Relaxed structures: Hf2ZrTiO8

One point defect at a time was put into Hf2ZrTiO8: Zr-on-Hf antisite (site 1 of 2); Hf vacancy (site 2 of 2). The perfect cell has 24 atoms. Its lattice was held, and the atoms relaxed.

A neutral Zr-on-Hf antisite (site 1 of 2) in Hf2ZrTiO8 (Pmm2), 24-atom cell, relaxed in PBE (VASP):
{"group": "Fmm2", "cell": {"a": 7.942, "b": 12.736, "c": 19.038}, "sites": [["Hf", "4a", 0, 0, 0.3234], ["Hf", "8d", 0.2499, 0, 0.6822], ["O", "4a", 0, 0, 0.2123], ["O", "4a", 0, 0, 0.7118], ["O", "8b", 0.25, 0.25, 0.4523], ["O", "8c", 0, 0.129, 0.3791], ["O", "8c", 0, 0.1305, 0.88], ["O", "8c", 0, 0.2484, 0.5339], ["O", "8d", 0.2491, 0, 0.2945], ["O", "16e", 0.2488, 0.1242, 0.1235], ["Ti", "8c", 0, 0.2488, 0.4306], ["Zr", "4a", 0, 0, 0.8247], ["Zr", "8b", 0.25, 0.25, 0.0642]]}
